Trigonal In2Ga2BSb5 from first principles

In2Ga2BSb5 was built from In2Ga2BAs5 (R3m; itself made from GaAs by substitution) by replacing As by Sb.

VASP relaxed the cell in r2SCAN, with PBE PAW potentials (B, Ga_d, In_d, Sb), a 520 eV cutoff, Gaussian smearing of 0.1 eV. A copy was also relaxed with PBEsol (VASP) and the machine-learned potential PET-OMAD-S.

Computing times, on virtual CPUs of a shared Intel Xeon server
Method | k-points | One run
r2SCAN (VASP) | 8×8×8 | 3 min on 12 CPUs
PBEsol (VASP) | 8×8×8 | 3.6 min on 4 CPUs
TM (VASP) | 8×8×8 | 46 min on 4 CPUs
HSE06 (VASP) | 5×5×5 | 79 min on 16 CPUs
PET-OMAD-S | n/a | under 1 s on 1 CPU
One run is the wall time to compute the 10-atom cell from scratch, at fixed geometry with those k-points, plus any analysis of its bands, orbitals and charges, which differs between methods.

The density of states is a broadened average over interpolated bands, and can be 20% or more from the value at the Fermi level itself.

The crystal is trigonal, R3m (No. 160, hexagonal axes), with a = 4.340 Å, c = 53.801 Å. Its sites are B 3a (0, 0, 0.8013); Ga 3a (0, 0, 0.9995), 3a (0, 0, 0.6003); Sb 3a (0, 0, 0.0485), 3a (0, 0, 0.4555), 3a (0, 0, 0.8437), 3a (0, 0, 0.2504), 3a (0, 0, 0.6496); In 3a (0, 0, 0.4030), 3a (0, 0, 0.1981).

Formation energy (eV/atom): r2SCAN gives 0.037, PBEsol gives 0.151, PET-OMAD-S gives 0.140
Volume per atom (Å³): r2SCAN gives 29.26, PBEsol gives 28.75, PET-OMAD-S gives 28.57
Bulk modulus (GPa): PET-OMAD-S gives 49
Density of states at E_F (states/eV per atom): r2SCAN gives 0.06, PBEsol gives 0.10

It has no band gap in r2SCAN.

At 0 K, PET-OMAD-S finds no imaginary vibration in a supercell of 40 atoms. In r2SCAN it is unstable against its elements.